Relaxed structures: In2Ga2PSb3

Hydrostatic pressure was applied to In2Ga2PSb3. The atoms and the lattice relaxed at each pressure.

In2Ga2PSb3 (Cm), relaxed in r2SCAN (our DFT code):
{"group": "Cm", "cell": {"a": 14.475, "b": 4.37, "c": 7.572, "beta": 100.08}, "sites": [["Ga", "2a", 0.0147, 0.5, 0.5028], ["Ga", "2a", 0.4953, 0.5, 0.999], ["In", "2a", 0.2429, 0, 0.7285], ["In", "2a", 0.2476, 0.5, 0.2705], ["P", "2a", 0.1813, 0.5, 0.5623], ["Sb", "2a", 0.1801, 0, 0.0593], ["Sb", "2a", 0.4416, 0, 0.8055], ["Sb", "2a", 0.4465, 0.5, 0.3221]]}

In2Ga2PSb3 (Cm), relaxed in PBEsol (our DFT code):
{"group": "Cm", "cell": {"a": 14.412, "b": 4.35, "c": 7.541, "beta": 100.08}, "sites": [["Ga", "2a", 0.0148, 0.5, 0.5028], ["Ga", "2a", 0.4949, 0.5, 0.9991], ["In", "2a", 0.2431, 0, 0.7283], ["In", "2a", 0.2476, 0.5, 0.2709], ["P", "2a", 0.1816, 0.5, 0.5626], ["Sb", "2a", 0.1801, 0, 0.0591], ["Sb", "2a", 0.4416, 0, 0.805], ["Sb", "2a", 0.4463, 0.5, 0.3223]]}

In2Ga2PSb3 (Cm), relaxed in r2SCAN+D3(BJ) (our DFT code):
{"group": "Cm", "cell": {"a": 14.403, "b": 4.348, "c": 7.533, "beta": 100.08}, "sites": [["Ga", "2a", 0.0146, 0.5, 0.5028], ["Ga", "2a", 0.4952, 0.5, 0.9989], ["In", "2a", 0.243, 0, 0.7284], ["In", "2a", 0.2477, 0.5, 0.2706], ["P", "2a", 0.1813, 0.5, 0.5625], ["Sb", "2a", 0.1801, 0, 0.0592], ["Sb", "2a", 0.4416, 0, 0.8053], ["Sb", "2a", 0.4465, 0.5, 0.3222]]}

In2Ga2PSb3 (Cm), relaxed in LDA (CP2K):
{"group": "Cm", "cell": {"a": 14.3, "b": 4.315, "c": 7.477, "beta": 100.09}, "sites": [["Ga", "2a", 0.0143, 0.5, 0.5028], ["Ga", "2a", 0.4951, 0.5, 0.999], ["In", "2a", 0.2433, 0, 0.7287], ["In", "2a", 0.2478, 0.5, 0.2704], ["P", "2a", 0.1814, 0.5, 0.5625], ["Sb", "2a", 0.1801, 0, 0.0592], ["Sb", "2a", 0.4416, 0, 0.8053], ["Sb", "2a", 0.4463, 0.5, 0.3221]]}

In2Ga2PSb3 (Cm), at 1.5 GPa, relaxed in r2SCAN (our DFT code):
{"group": "Cm", "cell": {"a": 14.351, "b": 4.332, "c": 7.505, "beta": 100.09}, "sites": [["Ga", "2a", 0.0146, 0.5, 0.5028], ["Ga", "2a", 0.495, 0.5, 0.9988], ["In", "2a", 0.2431, 0, 0.7284], ["In", "2a", 0.2478, 0.5, 0.2707], ["P", "2a", 0.1813, 0.5, 0.5627], ["Sb", "2a", 0.1801, 0, 0.0591], ["Sb", "2a", 0.4416, 0, 0.8052], ["Sb", "2a", 0.4465, 0.5, 0.3222]]}

In2Ga2PSb3 (Cm), at 1.5 GPa, relaxed in PBEsol (our DFT code):
{"group": "Cm", "cell": {"a": 14.279, "b": 4.312, "c": 7.469, "beta": 100.1}, "sites": [["Ga", "2a", 0.0147, 0.5, 0.5025], ["Ga", "2a", 0.4946, 0.5, 0.9987], ["In", "2a", 0.2432, 0, 0.7284], ["In", "2a", 0.2478, 0.5, 0.2711], ["P", "2a", 0.1817, 0.5, 0.5632], ["Sb", "2a", 0.1801, 0, 0.0591], ["Sb", "2a", 0.4416, 0, 0.8047], ["Sb", "2a", 0.4463, 0.5, 0.3223]]}

In2Ga2PSb3 (Cm), at 1.5 GPa, relaxed in r2SCAN+D3(BJ) (our DFT code):
{"group": "Cm", "cell": {"a": 14.284, "b": 4.311, "c": 7.468, "beta": 100.09}, "sites": [["Ga", "2a", 0.0146, 0.5, 0.5028], ["Ga", "2a", 0.4949, 0.5, 0.9988], ["In", "2a", 0.2431, 0, 0.7284], ["In", "2a", 0.2479, 0.5, 0.2709], ["P", "2a", 0.1813, 0.5, 0.5629], ["Sb", "2a", 0.18, 0, 0.059], ["Sb", "2a", 0.4415, 0, 0.8051], ["Sb", "2a", 0.4465, 0.5, 0.3222]]}

In2Ga2PSb3 (Cm), at 1.5 GPa, relaxed in LDA (CP2K):
{"group": "Cm", "cell": {"a": 14.176, "b": 4.28, "c": 7.411, "beta": 100.1}, "sites": [["Ga", "2a", 0.0143, 0.5, 0.5026], ["Ga", "2a", 0.4948, 0.5, 0.9987], ["In", "2a", 0.2434, 0, 0.7287], ["In", "2a", 0.248, 0.5, 0.2706], ["P", "2a", 0.1815, 0.5, 0.5629], ["Sb", "2a", 0.1801, 0, 0.0591], ["Sb", "2a", 0.4416, 0, 0.8051], ["Sb", "2a", 0.4464, 0.5, 0.3222]]}

In2Ga2PSb3 (Cm), at 3 GPa, relaxed in r2SCAN (our DFT code):
{"group": "Cm", "cell": {"a": 14.242, "b": 4.298, "c": 7.446, "beta": 100.09}, "sites": [["Ga", "2a", 0.0146, 0.5, 0.5027], ["Ga", "2a", 0.4947, 0.5, 0.9987], ["In", "2a", 0.2432, 0, 0.7284], ["In", "2a", 0.248, 0.5, 0.2711], ["P", "2a", 0.1814, 0.5, 0.563], ["Sb", "2a", 0.18, 0, 0.059], ["Sb", "2a", 0.4416, 0, 0.805], ["Sb", "2a", 0.4465, 0.5, 0.3222]]}

In2Ga2PSb3 (Cm), at 3 GPa, relaxed in PBEsol (our DFT code):
{"group": "Cm", "cell": {"a": 14.167, "b": 4.278, "c": 7.408, "beta": 100.11}, "sites": [["Ga", "2a", 0.0148, 0.5, 0.5023], ["Ga", "2a", 0.4943, 0.5, 0.9985], ["In", "2a", 0.2434, 0, 0.7284], ["In", "2a", 0.2479, 0.5, 0.2714], ["P", "2a", 0.1817, 0.5, 0.5637], ["Sb", "2a", 0.1799, 0, 0.0589], ["Sb", "2a", 0.4417, 0, 0.8044], ["Sb", "2a", 0.4463, 0.5, 0.3224]]}

In2Ga2PSb3 (Cm), at 3 GPa, relaxed in r2SCAN+D3(BJ) (our DFT code):
{"group": "Cm", "cell": {"a": 14.179, "b": 4.278, "c": 7.411, "beta": 100.09}, "sites": [["Ga", "2a", 0.0146, 0.5, 0.5026], ["Ga", "2a", 0.4946, 0.5, 0.9986], ["In", "2a", 0.2432, 0, 0.7283], ["In", "2a", 0.2481, 0.5, 0.2713], ["P", "2a", 0.1814, 0.5, 0.5633], ["Sb", "2a", 0.1799, 0, 0.0589], ["Sb", "2a", 0.4416, 0, 0.8048], ["Sb", "2a", 0.4465, 0.5, 0.3222]]}

In2Ga2PSb3 (Cm), at 3 GPa, relaxed in LDA (CP2K):
{"group": "Cm", "cell": {"a": 14.073, "b": 4.248, "c": 7.353, "beta": 100.11}, "sites": [["Ga", "2a", 0.0143, 0.5, 0.5024], ["Ga", "2a", 0.4945, 0.5, 0.9985], ["In", "2a", 0.2435, 0, 0.7287], ["In", "2a", 0.2482, 0.5, 0.2709], ["P", "2a", 0.1815, 0.5, 0.5634], ["Sb", "2a", 0.18, 0, 0.059], ["Sb", "2a", 0.4416, 0, 0.8048], ["Sb", "2a", 0.4464, 0.5, 0.3222]]}

In2Ga2PSb3 (Cm), at 4.5 GPa, relaxed in r2SCAN (our DFT code):
{"group": "Cm", "cell": {"a": 14.144, "b": 4.267, "c": 7.392, "beta": 100.1}, "sites": [["Ga", "2a", 0.0146, 0.5, 0.5026], ["Ga", "2a", 0.4945, 0.5, 0.9985], ["In", "2a", 0.2433, 0, 0.7283], ["In", "2a", 0.2482, 0.5, 0.2714], ["P", "2a", 0.1814, 0.5, 0.5634], ["Sb", "2a", 0.1799, 0, 0.0588], ["Sb", "2a", 0.4416, 0, 0.8047], ["Sb", "2a", 0.4465, 0.5, 0.3222]]}

In2Ga2PSb3 (Cm), at 4.5 GPa, relaxed in PBEsol (our DFT code):
{"group": "Cm", "cell": {"a": 14.069, "b": 4.247, "c": 7.354, "beta": 100.12}, "sites": [["Ga", "2a", 0.0148, 0.5, 0.5021], ["Ga", "2a", 0.494, 0.5, 0.9983], ["In", "2a", 0.2435, 0, 0.7285], ["In", "2a", 0.2481, 0.5, 0.2718], ["P", "2a", 0.1818, 0.5, 0.5642], ["Sb", "2a", 0.1798, 0, 0.0589], ["Sb", "2a", 0.4417, 0, 0.804], ["Sb", "2a", 0.4463, 0.5, 0.3223]]}

In2Ga2PSb3 (Cm), at 4.5 GPa, relaxed in r2SCAN+D3(BJ) (our DFT code):
{"group": "Cm", "cell": {"a": 14.085, "b": 4.248, "c": 7.359, "beta": 100.1}, "sites": [["Ga", "2a", 0.0146, 0.5, 0.5025], ["Ga", "2a", 0.4943, 0.5, 0.9984], ["In", "2a", 0.2434, 0, 0.7284], ["In", "2a", 0.2483, 0.5, 0.2716], ["P", "2a", 0.1814, 0.5, 0.5636], ["Sb", "2a", 0.1799, 0, 0.0588], ["Sb", "2a", 0.4416, 0, 0.8045], ["Sb", "2a", 0.4465, 0.5, 0.3222]]}

In2Ga2PSb3 (Cm), at 4.5 GPa, relaxed in LDA (CP2K):
{"group": "Cm", "cell": {"a": 13.981, "b": 4.219, "c": 7.303, "beta": 100.12}, "sites": [["Ga", "2a", 0.0143, 0.5, 0.5023], ["Ga", "2a", 0.4942, 0.5, 0.9984], ["In", "2a", 0.2436, 0, 0.7287], ["In", "2a", 0.2483, 0.5, 0.2712], ["P", "2a", 0.1816, 0.5, 0.5638], ["Sb", "2a", 0.1799, 0, 0.0589], ["Sb", "2a", 0.4416, 0, 0.8045], ["Sb", "2a", 0.4464, 0.5, 0.3222]]}

In2Ga2PSb3 (Cm), at 6 GPa, relaxed in r2SCAN (our DFT code):
{"group": "Cm", "cell": {"a": 14.055, "b": 4.239, "c": 7.343, "beta": 100.11}, "sites": [["Ga", "2a", 0.0147, 0.5, 0.5024], ["Ga", "2a", 0.4942, 0.5, 0.9983], ["In", "2a", 0.2434, 0, 0.7284], ["In", "2a", 0.2483, 0.5, 0.2717], ["P", "2a", 0.1814, 0.5, 0.5638], ["Sb", "2a", 0.1798, 0, 0.0588], ["Sb", "2a", 0.4416, 0, 0.8044], ["Sb", "2a", 0.4466, 0.5, 0.3222]]}

In2Ga2PSb3 (Cm), at 6 GPa, relaxed in PBEsol (our DFT code):
{"group": "Cm", "cell": {"a": 13.978, "b": 4.219, "c": 7.305, "beta": 100.14}, "sites": [["Ga", "2a", 0.0149, 0.5, 0.5017], ["Ga", "2a", 0.4937, 0.5, 0.9979], ["In", "2a", 0.2436, 0, 0.7288], ["In", "2a", 0.2482, 0.5, 0.2723], ["P", "2a", 0.1819, 0.5, 0.5648], ["Sb", "2a", 0.1797, 0, 0.0589], ["Sb", "2a", 0.4417, 0, 0.8035], ["Sb", "2a", 0.4463, 0.5, 0.3221]]}

In2Ga2PSb3 (Cm), at 6 GPa, relaxed in r2SCAN+D3(BJ) (our DFT code):
{"group": "Cm", "cell": {"a": 13.998, "b": 4.221, "c": 7.312, "beta": 100.11}, "sites": [["Ga", "2a", 0.0147, 0.5, 0.5023], ["Ga", "2a", 0.4941, 0.5, 0.9982], ["In", "2a", 0.2435, 0, 0.7284], ["In", "2a", 0.2484, 0.5, 0.272], ["P", "2a", 0.1815, 0.5, 0.5641], ["Sb", "2a", 0.1798, 0, 0.0588], ["Sb", "2a", 0.4416, 0, 0.8042], ["Sb", "2a", 0.4466, 0.5, 0.3221]]}

In2Ga2PSb3 (Cm), at 6 GPa, relaxed in LDA (CP2K):
{"group": "Cm", "cell": {"a": 13.896, "b": 4.193, "c": 7.256, "beta": 100.13}, "sites": [["Ga", "2a", 0.006, 0, 0.0019], ["Ga", "2a", 0.4857, 0, 0.498], ["In", "2a", 0.2516, 0, 0.7284], ["In", "2a", 0.2562, 0.5, 0.2712], ["P", "2a", 0.3184, 0, 0.4358], ["Sb", "2a", 0.0536, 0, 0.6779], ["Sb", "2a", 0.0583, 0.5, 0.1958], ["Sb", "2a", 0.3202, 0.5, 0.9411]]}
